Relaxed structures: VCrIr3Mn3

A uniaxial stress strained VCrIr3Mn3 along [11-20]. Positive strain is tensile. Indices refer to the conventional cell of the ordered crystal (P-6m2). The atoms and the rest of the lattice relaxed, so that the only stress is the imposed one.

VCrIr3Mn3 (P-6m2), relaxed in PBEsol (our DFT code):
{"group": "P-6m2", "cell": {"a": 5.246, "c": 4.116}, "sites": [["Cr", "1d", "1/3", "2/3", 0.5], ["Ir", "3k", 0.3369, 0.1684, 0.5], ["Mn", "3j", 0.0154, 0.5077, 0], ["V", "1a", 0, 0, 0]]}

VCrIr3Mn3 (P-6m2), relaxed in LDA (VASP):
{"group": "P-6m2", "cell": {"a": 5.227, "c": 4.084}, "sites": [["Cr", "1d", "1/3", "2/3", 0.5], ["Ir", "3k", 0.3372, 0.1686, 0.5], ["Mn", "3j", 0.0181, 0.5091, 0], ["V", "1a", 0, 0, 0]]}

VCrIr3Mn3 (P-6m2), relaxed in r2SCAN-L (VASP):
{"group": "P-6m2", "cell": {"a": 5.301, "c": 4.149}, "sites": [["Cr", "1d", "1/3", "2/3", 0.5], ["Ir", "3k", 0.3371, 0.1686, 0.5], ["Mn", "3j", 0.0186, 0.5093, 0], ["V", "1a", 0, 0, 0]]}

VCrIr3Mn3 (P-6m2), relaxed in HSE06 (our DFT code):
{"group": "P-6m2", "cell": {"a": 5.243, "c": 4.102}, "sites": [["Cr", "1d", "1/3", "2/3", 0.5], ["Ir", "3k", 0.339, 0.1695, 0.5], ["Mn", "3j", 0.0278, 0.5139, 0], ["V", "1a", 0, 0, 0]]}

VCrIr3Mn3 (P-6m2), relaxed in HISS (our DFT code):
{"group": "P-6m2", "cell": {"a": 5.326, "c": 4.039}, "sites": [["Cr", "1d", "1/3", "2/3", 0.5], ["Ir", "3k", 0.3367, 0.1683, 0.5], ["Mn", "3j", 0.0389, 0.5195, 0], ["V", "1a", 0, 0, 0]]}

VCrIr3Mn3 (P-6m2), -2% uniaxial strain along [11-20], relaxed in PBEsol (our DFT code):
{"group": "Amm2", "cell": {"a": 4.134, "b": 5.142, "c": 9.147}, "sites": [["Cr", "2b", 0.5, 0, 0.6655], ["Ir", "2b", 0.5, 0, 0.1679], ["Ir", "4e", 0.5, 0.2482, 0.4149], ["Mn", "2a", 0, 0, 0.5064], ["Mn", "4d", 0, 0.238, 0.7474], ["V", "2a", 0, 0, 0.0022]]}

VCrIr3Mn3 (P-6m2), -2% uniaxial strain along [11-20], relaxed in r2SCAN (our DFT code):
{"group": "Amm2", "cell": {"a": 4.147, "b": 5.164, "c": 9.191}, "sites": [["Cr", "2b", 0.5, 0, 0.6649], ["Ir", "2b", 0.5, 0, 0.1682], ["Ir", "4e", 0.5, 0.2482, 0.4147], ["Mn", "2a", 0, 0, 0.5064], ["Mn", "4d", 0, 0.2349, 0.7472], ["V", "2a", 0, 0, 0.0033]]}

VCrIr3Mn3 (P-6m2), -2% uniaxial strain along [11-20], relaxed in HSE06 (our DFT code) (doubtful: the cells may differ in a second way, such as a distortion that only some of them made, so their differences needn't come from the stated change):
{"group": "Amm2", "cell": {"a": 4.104, "b": 5.138, "c": 9.372}, "sites": [["Cr", "2b", 0.5, 0, 0.6358], ["Ir", "2b", 0.5, 0, 0.1699], ["Ir", "4e", 0.5, 0.2486, 0.4139], ["Mn", "2a", 0, 0, 0.5115], ["Mn", "4d", 0, 0.1987, 0.7532], ["V", "2a", 0, 0, 0.0152]]}

VCrIr3Mn3 (P-6m2), -2% uniaxial strain along [11-20], relaxed in HISS (our DFT code) (doubtful: the cells may differ in a second way, such as a distortion that only some of them made, so their differences needn't come from the stated change):
{"group": "Amm2", "cell": {"a": 4.054, "b": 5.219, "c": 9.322}, "sites": [["Cr", "2b", 0.5, 0, 0.6483], ["Ir", "2b", 0.5, 0, 0.1671], ["Ir", "4e", 0.5, 0.247, 0.4163], ["Mn", "2a", 0, 0, 0.5134], ["Mn", "4d", 0, 0.21, 0.7468], ["V", "2a", 0, 0, 0.0118]]}

VCrIr3Mn3 (P-6m2), -1% uniaxial strain along [11-20], relaxed in PBEsol (our DFT code):
{"group": "Amm2", "cell": {"a": 4.125, "b": 5.194, "c": 9.116}, "sites": [["Cr", "2b", 0.5, 0, 0.6662], ["Ir", "2b", 0.5, 0, 0.1682], ["Ir", "4e", 0.5, 0.2478, 0.4153], ["Mn", "2a", 0, 0, 0.507], ["Mn", "4d", 0, 0.2382, 0.7468], ["V", "2a", 0, 0, 0.0011]]}

VCrIr3Mn3 (P-6m2), -1% uniaxial strain along [11-20], relaxed in r2SCAN (our DFT code):
{"group": "Amm2", "cell": {"a": 4.138, "b": 5.216, "c": 9.158}, "sites": [["Cr", "2b", 0.5, 0, 0.6659], ["Ir", "2b", 0.5, 0, 0.1684], ["Ir", "4e", 0.5, 0.2477, 0.4152], ["Mn", "2a", 0, 0, 0.5075], ["Mn", "4d", 0, 0.2359, 0.7464], ["V", "2a", 0, 0, 0.0017]]}

VCrIr3Mn3 (P-6m2), -1% uniaxial strain along [11-20], relaxed in HSE06 (our DFT code) (doubtful: the cells may differ in a second way, such as a distortion that only some of them made, so their differences needn't come from the stated change):
{"group": "Amm2", "cell": {"a": 4.094, "b": 5.191, "c": 9.339}, "sites": [["Cr", "2b", 0.5, 0, 0.6375], ["Ir", "2b", 0.5, 0, 0.17], ["Ir", "4e", 0.5, 0.2483, 0.4144], ["Mn", "2a", 0, 0, 0.5113], ["Mn", "4d", 0, 0.1981, 0.7523], ["V", "2a", 0, 0, 0.0145]]}

VCrIr3Mn3 (P-6m2), -1% uniaxial strain along [11-20], relaxed in HISS (our DFT code) (doubtful: the cells may differ in a second way, such as a distortion that only some of them made, so their differences needn't come from the stated change):
{"group": "Amm2", "cell": {"a": 4.046, "b": 5.272, "c": 9.296}, "sites": [["Cr", "2b", 0.5, 0, 0.6486], ["Ir", "2b", 0.5, 0, 0.1674], ["Ir", "4e", 0.5, 0.2469, 0.4165], ["Mn", "2a", 0, 0, 0.5137], ["Mn", "4d", 0, 0.2091, 0.7465], ["V", "2a", 0, 0, 0.011]]}

VCrIr3Mn3 (P-6m2), +1% uniaxial strain along [11-20], relaxed in PBEsol (our DFT code):
{"group": "Amm2", "cell": {"a": 4.107, "b": 5.299, "c": 9.057}, "sites": [["Cr", "2b", 0.5, 0, 0.3328], ["Ir", "2b", 0.5, 0, 0.8314], ["Ir", "4e", 0.5, 0.2468, 0.5837], ["Mn", "2a", 0, 0, 0.4915], ["Mn", "4d", 0, 0.2387, 0.2545], ["V", "2a", 0, 0, 0.0012]]}

VCrIr3Mn3 (P-6m2), +1% uniaxial strain along [11-20], relaxed in r2SCAN (our DFT code):
{"group": "Amm2", "cell": {"a": 4.119, "b": 5.322, "c": 9.094}, "sites": [["Cr", "2b", 0.5, 0, 0.3326], ["Ir", "2b", 0.5, 0, 0.8313], ["Ir", "4e", 0.5, 0.2465, 0.5837], ["Mn", "2a", 0, 0, 0.4897], ["Mn", "4d", 0, 0.2376, 0.2553], ["V", "2a", 0, 0, 0.0018]]}

VCrIr3Mn3 (P-6m2), +1% uniaxial strain along [11-20], relaxed in HISS (our DFT code) (doubtful: the cells may differ in a second way, such as a distortion that only some of them made, so their differences needn't come from the stated change):
{"group": "Amm2", "cell": {"a": 4.082, "b": 5.378, "c": 9.003}, "sites": [["Cr", "2b", 0.5, 0, 0.3071], ["Ir", "2b", 0.5, 0, 0.8193], ["Ir", "4e", 0.5, 0.2478, 0.5772], ["Mn", "2a", 0, 0, 0.4886], ["Mn", "4d", 0, 0.2402, 0.2778], ["V", "2a", 0, 0, 0.0084]]}

VCrIr3Mn3 (P-6m2), +2% uniaxial strain along [11-20], relaxed in PBEsol (our DFT code):
{"group": "Amm2", "cell": {"a": 4.098, "b": 5.351, "c": 9.027}, "sites": [["Cr", "2b", 0.5, 0, 0.3322], ["Ir", "2b", 0.5, 0, 0.8312], ["Ir", "4e", 0.5, 0.2462, 0.5831], ["Mn", "2a", 0, 0, 0.4907], ["Mn", "4d", 0, 0.239, 0.2552], ["V", "2a", 0, 0, 0.0025]]}

VCrIr3Mn3 (P-6m2), +2% uniaxial strain along [11-20], relaxed in LDA (VASP):
{"group": "Amm2", "cell": {"a": 4.066, "b": 5.331, "c": 8.991}, "sites": [["Cr", "2b", 0.5, 0, 0.3321], ["Ir", "2b", 0.5, 0, 0.8311], ["Ir", "4e", 0.5, 0.2457, 0.5832], ["Mn", "2a", 0, 0, 0.4889], ["Mn", "4d", 0, 0.2372, 0.256], ["V", "2a", 0, 0, 0.0028]]}

VCrIr3Mn3 (P-6m2), +2% uniaxial strain along [11-20], relaxed in r2SCAN (our DFT code):
{"group": "Amm2", "cell": {"a": 4.109, "b": 5.374, "c": 9.06}, "sites": [["Cr", "2b", 0.5, 0, 0.3316], ["Ir", "2b", 0.5, 0, 0.8311], ["Ir", "4e", 0.5, 0.2456, 0.583], ["Mn", "2a", 0, 0, 0.4881], ["Mn", "4d", 0, 0.2384, 0.2564], ["V", "2a", 0, 0, 0.0038]]}

VCrIr3Mn3 (P-6m2), +2% uniaxial strain along [11-20], relaxed in r2SCAN-L (VASP):
{"group": "Amm2", "cell": {"a": 4.13, "b": 5.407, "c": 9.117}, "sites": [["Cr", "2b", 0.5, 0, 0.3321], ["Ir", "2b", 0.5, 0, 0.8311], ["Ir", "4e", 0.5, 0.2459, 0.5832], ["Mn", "2a", 0, 0, 0.4888], ["Mn", "4d", 0, 0.2369, 0.2559], ["V", "2a", 0, 0, 0.003]]}

VCrIr3Mn3 (P-6m2), +2% uniaxial strain along [11-20], relaxed in HSE06 (our DFT code) (doubtful: the cells may differ in a second way, such as a distortion that only some of them made, so their differences needn't come from the stated change):
{"group": "Amm2", "cell": {"a": 4.08, "b": 5.348, "c": 9.042}, "sites": [["Cr", "2b", 0.5, 0, 0.3097], ["Ir", "2b", 0.5, 0, 0.8254], ["Ir", "4e", 0.5, 0.2457, 0.5805], ["Mn", "2a", 0, 0, 0.4806], ["Mn", "4d", 0, 0.236, 0.2741], ["V", "2a", 0, 0, 0.0086]]}

VCrIr3Mn3 (P-6m2), +2% uniaxial strain along [11-20], relaxed in HISS (our DFT code) (doubtful: the cells may differ in a second way, such as a distortion that only some of them made, so their differences needn't come from the stated change):
{"group": "Amm2", "cell": {"a": 4.072, "b": 5.432, "c": 8.977}, "sites": [["Cr", "2b", 0.5, 0, 0.3068], ["Ir", "2b", 0.5, 0, 0.8187], ["Ir", "4e", 0.5, 0.2479, 0.5767], ["Mn", "2a", 0, 0, 0.4887], ["Mn", "4d", 0, 0.2401, 0.2787], ["V", "2a", 0, 0, 0.0086]]}

VCrIr3Mn3 (P-6m2), +2% uniaxial strain along [11-20], other dimensions held, spin-polarized, relaxed in PBEsol (our DFT code) (doubtful):
{"group": "Amm2", "cell": {"a": 4.116, "b": 5.351, "c": 9.087}, "sites": [["Cr", "2b", 0.5, 0, 0.3283], ["Ir", "2b", 0.5, 0, 0.8308], ["Ir", "4e", 0.5, 0.2476, 0.5828], ["Mn", "2a", 0, 0, 0.4931], ["Mn", "4d", 0, 0.2415, 0.2567], ["V", "2a", 0, 0, 0.0021]]}

VCrIr3Mn3 (P-6m2), +2% uniaxial strain along [11-20], other dimensions held, spin-polarized, relaxed in r2SCAN (our DFT code) (doubtful):
{"group": "Amm2", "cell": {"a": 4.128, "b": 5.374, "c": 9.126}, "sites": [["Cr", "2b", 0.5, 0, 0.3318], ["Ir", "2b", 0.5, 0, 0.8304], ["Ir", "4e", 0.5, 0.2486, 0.5825], ["Mn", "2a", 0, 0, 0.4971], ["Mn", "4d", 0, 0.2426, 0.2541], ["V", "2a", 0, 0, 0.001]]}
